Li2NiH4 (I4/mmm)

This crystal was modelled from Li2PdH4 (I4/mmm; itself made from Na2PtH4 by substitution) by replacing Pd by Ni.

How was it computed?
PBEsol: plane-wave DFT (VASP), gave the structure
G0W0@PBE: many-body GW (VASP), at the PBEsol geometry
MACE-MPA-0+D3(BJ): machine-learned potential, relaxed for itself

Computing times, on virtual CPUs of a shared server
Method | k-points | One run
PBEsol (VASP) | 8×8×8 | not given
r2SCAN (GPAW) | 8×8×8 | 2.4 min on 2 CPUs
HSE06 (Quantum ESPRESSO) | 4×4×4 | not given
G0W0@PBE (VASP) | 4×4×4 | not given
MACE-MPA-0+D3(BJ) | n/a | under 1 s on 1 CPU
One run is the wall time to compute the 7-atom cell from scratch, at fixed geometry with those k-points, plus any analysis of its bands, orbitals and charges, which differs between methods.

The G0W0@PBE gap is rough, as its k-mesh is coarse. The properties listed below are for a state with no moment on Ni.

What does the calculation predict?
Property | PBEsol | G0W0@PBE | MACE-MPA-0+D3(BJ)
Band gap (eV) | 0.37 | 1.39 | n/a
Formation energy (eV/atom) | −0.277 | n/a | −0.326
Volume per atom (Å³) | 7.99 | n/a | 7.81
Bulk modulus (GPa) | 35 | n/a | n/a

In PBEsol the gap is indirect; the valence edge is mainly Ni d; the conduction edge is mainly Ni d. The hybrid HSE06 in the program Quantum ESPRESSO disagrees on the band gap, giving 1.89 eV.

What is known of its stability?
At 0 K, PBEsol finds no imaginary vibration at the zone centre, though MACE-MPA-0+D3(BJ) finds almost no stiffness against one strain.

Where are the atoms?
The crystal is tetragonal (I4/mmm). Its primitive cell in extended XYZ format, in Å:
7
Lattice="-2.2848 2.2848 2.6775 2.2848 -2.2848 2.6775 2.2848 2.2848 -2.6775" pbc="T T T"
H 1.071 1.071 0
H 1.214 1.214 2.678
H 1.214 -1.214 2.678
H -1.214 1.214 2.678
Li 0 2.285 1.339
Li 2.285 0 1.339
Ni 0 0 0